Relaxed structures: Nb4CN3

A uniaxial stress strained Nb4CN3 along [0001]. Positive strain is tensile. The atoms and the rest of the lattice relaxed, so that the only stress is the imposed one.

Nb4CN3 (P-3m1), unstable to distortion according to a learned potential, relaxed in PBEsol (VASP):
{"group": "P-3m1", "cell": {"a": 3.062, "c": 10.639}, "sites": [["C", "1b", 0, 0, 0.5], ["N", "1a", 0, 0, 0], ["N", "2d", "1/3", "2/3", 0.7522], ["Nb", "2d", "1/3", "2/3", 0.1201], ["Nb", "2d", "1/3", "2/3", 0.3854]]}

Nb4CN3 (P-3m1), +0.5% uniaxial strain along [0001], relaxed in PBEsol (VASP):
{"group": "P-3m1", "cell": {"a": 3.056, "c": 10.693}, "sites": [["C", "1b", 0, 0, 0.5], ["N", "1a", 0, 0, 0], ["N", "2d", "1/3", "2/3", 0.7517], ["Nb", "2d", "1/3", "2/3", 0.1206], ["Nb", "2d", "1/3", "2/3", 0.3856]]}

Nb4CN3 (P-3m1), +1% uniaxial strain along [0001], relaxed in PBEsol (VASP):
{"group": "P-3m1", "cell": {"a": 3.051, "c": 10.746}, "sites": [["C", "1b", 0, 0, 0.5], ["N", "1a", 0, 0, 0], ["N", "2d", "1/3", "2/3", 0.7514], ["Nb", "2d", "1/3", "2/3", 0.1211], ["Nb", "2d", "1/3", "2/3", 0.3857]]}

Nb4CN3 (P-3m1), +1.5% uniaxial strain along [0001], relaxed in PBEsol (VASP):
{"group": "P-3m1", "cell": {"a": 3.045, "c": 10.799}, "sites": [["C", "1b", 0, 0, 0.5], ["N", "1a", 0, 0, 0], ["N", "2d", "1/3", "2/3", 0.751], ["Nb", "2d", "1/3", "2/3", 0.1214], ["Nb", "2d", "1/3", "2/3", 0.3857]]}

Nb4CN3 (P-3m1), +1.5% uniaxial strain along [0001], other dimensions held, relaxed in PBEsol (VASP):
{"group": "P-3m1", "cell": {"a": 3.062, "c": 10.799}, "sites": [["C", "1b", 0, 0, 0.5], ["N", "1a", 0, 0, 0], ["N", "2d", "1/3", "2/3", 0.7514], ["Nb", "2d", "1/3", "2/3", 0.1212], ["Nb", "2d", "1/3", "2/3", 0.3859]]}
